Relaxed structures: CuAlSSe

In CuAlSSe, one Al atom in 10 was replaced by Zn or Sn. All runs used one cell of 40 atoms, in which the atoms and the lattice relaxed.

CuAlSSe (Cc), relaxed in r2SCAN+rVV10:
{"group": "Cc", "cell": {"a": 7.667, "b": 7.668, "c": 6.563, "beta": 125.24}, "sites": [["Al", "4a", 0.4787, 0.1189, 0], ["Cu", "4a", 0.4996, 0.3596, 0.5003], ["S", "4a", 0.3631, 0.1202, 0.2497], ["Se", "4a", 0.36, 0.3761, 0.7503]]}

Zn substituting for Al in CuAlSSe (Cc), 1 in 10, relaxed in r2SCAN:
40
Lattice="-7.6731 3.8505 5.3835 -3.8263 -7.7098 5.3738 3.8936 7.7128 5.3647" pbc="T T T"
Cu -1.883 -1.105 2.657
S -1.813 -2.929 4.044
Se -1.759 0.939 4.012
Se 2.062 4.827 4.006
Cu -3.792 1.085 5.343
Cu -3.838 -6.655 5.364
Al -3.66 -2.94 5.373
Al 0.231 0.932 5.364
Al -3.631 4.733 5.38
Cu 0.044 4.934 5.371
S -3.731 -4.791 6.705
Se -3.7 -0.951 6.703
S -7.564 -0.905 6.739
Se -7.573 2.902 6.703
S -3.681 2.91 6.68
Se 0.167 2.907 6.727
Se -3.713 6.722 6.728
S 0.123 6.774 6.731
Al -1.714 -0.899 8.048
Cu -1.877 2.789 8.046
Al -5.569 -4.788 8.055
Cu -5.71 -1.056 8.09
Zn -5.547 2.949 8.06
Cu -5.747 6.62 8.09
Al -1.726 6.794 8.059
Se -9.456 -2.897 9.413
S -5.628 -2.938 9.387
Se -5.624 0.939 9.424
S -1.804 0.939 9.395
S -5.622 4.818 9.448
Se -1.761 4.816 9.409
S -1.784 8.634 9.404
Al -3.66 0.897 10.733
Cu -7.618 1.056 10.769
Cu -3.788 4.957 10.774
Al -3.63 8.658 10.753
S -7.547 2.932 12.095
Se -3.662 2.887 12.082
Cu -5.69 2.777 13.435
Al -5.514 6.796 13.439

Zn substituting for Al in CuAlSSe (Cc), 1 in 10, relaxed in PBEsol:
40
Lattice="-7.6147 3.8197 5.3718 -3.7989 -7.6506 5.3615 3.8641 7.6536 5.3514" pbc="T T T"
Cu -1.876 -1.098 2.653
S -1.78 -2.886 4.032
Se -1.767 0.909 4.004
Se 2.027 4.773 4.001
Al 0.235 0.922 5.347
Cu -3.763 1.074 5.332
Cu -3.81 -6.597 5.353
Al -3.631 -2.918 5.361
Al -3.605 4.692 5.372
Cu 0.042 4.898 5.358
S -3.685 -4.774 6.691
S -7.484 -0.921 6.724
Se -3.694 -0.924 6.691
Se -7.526 2.899 6.699
S -3.647 2.864 6.675
Se 0.147 2.902 6.708
Se -3.708 6.69 6.713
S 0.14 6.703 6.711
Al -5.527 -4.752 8.037
Al -1.698 -0.889 8.03
Cu -1.859 2.766 8.025
Zn -5.504 2.925 8.042
Al -1.712 6.743 8.039
Cu -5.667 -1.055 8.072
Cu -5.703 6.573 8.071
Se -9.409 -2.897 9.394
S -5.57 -2.898 9.37
Se -5.604 0.922 9.396
S -1.77 0.955 9.373
S -5.558 4.789 9.413
Se -1.77 4.759 9.386
S -1.749 8.588 9.383
Al -3.632 0.891 10.705
Cu -7.567 1.048 10.745
Cu -3.759 4.92 10.746
Al -3.599 8.593 10.731
S -7.47 2.885 12.065
Se -3.658 2.886 12.053
Cu -5.649 2.753 13.404
Al -5.469 6.742 13.407

Sn substituting for Al in CuAlSSe (Cc), 1 in 10, spin-polarized, relaxed in r2SCAN:
40
Lattice="-7.7086 3.8891 5.4809 -3.8321 -7.7108 5.4337 3.879 7.7418 5.4504" pbc="T T T"
Cu -1.917 -1.143 2.714
Se -1.72 0.931 4.027
S -1.823 -2.936 4.123
Se 2.028 4.857 4.055
Cu -3.795 1.024 5.294
Cu -3.848 -6.631 5.376
Al -3.683 -2.937 5.444
Al -3.602 4.794 5.376
Al 0.143 1.01 5.546
Cu 0.026 4.962 5.457
S -3.483 2.877 6.543
Se -7.721 2.916 6.72
S -3.753 -4.795 6.766
Se -3.709 -0.935 6.768
Se -3.761 6.703 6.848
S -7.59 -0.838 6.881
Se 0.136 2.984 6.894
S 0.084 6.785 6.863
Al -5.572 -4.778 8.147
Cu -5.695 -1.032 8.162
Al -1.757 -0.866 8.167
Cu -1.918 2.848 8.196
Sn -5.489 3.065 8.201
Cu -5.817 6.7 8.205
Al -1.775 6.81 8.188
Se -9.478 -2.866 9.538
S -5.605 -2.908 9.459
S -1.869 0.975 9.522
S -1.85 8.664 9.52
Se -1.817 4.859 9.581
Se -5.688 0.846 9.687
S -5.699 5.1 9.813
Al -3.663 0.912 10.947
Al -3.694 8.667 10.877
Cu -7.707 1.102 11.01
Cu -3.789 5.029 11.023
Se -3.697 2.916 12.275
S -7.619 3.004 12.31
Cu -5.738 2.834 13.63
Al -5.561 6.876 13.668

Sn substituting for Al in CuAlSSe (Cc), 1 in 10, spin-polarized, relaxed in PBEsol:
40
Lattice="-7.6483 3.8549 5.4601 -3.8037 -7.657 5.4208 3.8566 7.6826 5.4345" pbc="T T T"
Cu -1.907 -1.144 2.71
Se -1.726 0.897 4.015
Se 1.996 4.799 4.042
S -1.786 -2.901 4.113
Cu -3.764 1.021 5.289
Cu -3.824 -6.579 5.361
Al -3.652 -2.918 5.43
Al -3.576 4.761 5.363
Cu 0.028 4.926 5.439
Al 0.15 0.993 5.525
S -3.443 2.845 6.54
S -3.709 -4.785 6.747
Se -7.691 2.908 6.689
Se -3.695 -0.909 6.75
Se -3.753 6.675 6.831
S 0.11 6.711 6.838
S -7.503 -0.857 6.859
Se 0.127 2.976 6.867
Al -5.531 -4.75 8.128
Cu -5.648 -1.035 8.143
Al -1.733 -0.863 8.145
Cu -1.893 2.823 8.169
Sn -5.456 3.023 8.171
Cu -5.776 6.642 8.173
Al -1.753 6.76 8.161
S -5.542 -2.877 9.44
Se -9.429 -2.873 9.512
S -1.827 0.988 9.49
S -1.802 8.619 9.491
Se -1.815 4.801 9.55
Se -5.655 0.808 9.667
S -5.627 5.063 9.764
Al -3.656 8.593 10.838
Al -3.622 0.902 10.916
Cu -7.648 1.086 10.975
Cu -3.751 4.989 10.984
Se -3.683 2.914 12.24
S -7.531 2.948 12.268
Cu -5.689 2.803 13.59
Al -5.505 6.812 13.623

Sn substituting for Al in CuAlSSe (Cc), 1 in 10, spin-polarized, relaxed in r2SCAN+rVV10:
40
Lattice="-7.6785 3.876 5.4698 -3.8155 -7.6764 5.4191 3.8579 7.7093 5.4354" pbc="T T T"
Cu -1.904 -1.142 2.704
Se -1.717 0.921 4.011
Se 2.014 4.834 4.048
S -1.814 -2.921 4.113
Cu -3.781 1.011 5.27
Cu -3.829 -6.602 5.363
Al -3.67 -2.924 5.43
Al -3.59 4.775 5.36
Cu 0.023 4.942 5.444
Al 0.134 1.007 5.534
S -3.466 2.856 6.516
S -3.736 -4.777 6.747
Se -3.699 -0.925 6.75
Se -7.679 2.912 6.714
Se -3.757 6.678 6.831
S 0.083 6.755 6.845
S -7.556 -0.832 6.868
Se 0.124 2.977 6.879
Al -5.55 -4.755 8.126
Cu -5.671 -1.02 8.142
Al -1.753 -0.86 8.148
Cu -1.922 2.838 8.178
Sn -5.449 3.065 8.186
Cu -5.798 6.676 8.185
Al -1.774 6.782 8.166
S -5.579 -2.888 9.433
Se -9.446 -2.855 9.515
S -1.863 0.976 9.5
S -1.847 8.632 9.493
Se -1.823 4.836 9.557
Se -5.675 0.85 9.659
S -5.681 5.089 9.795
Al -3.654 0.912 10.918
Al -3.68 8.636 10.854
Cu -7.68 1.103 10.986
Cu -3.776 5.012 10.999
Se -3.692 2.912 12.243
S -7.591 2.991 12.282
Cu -5.719 2.827 13.595
Al -5.546 6.851 13.635
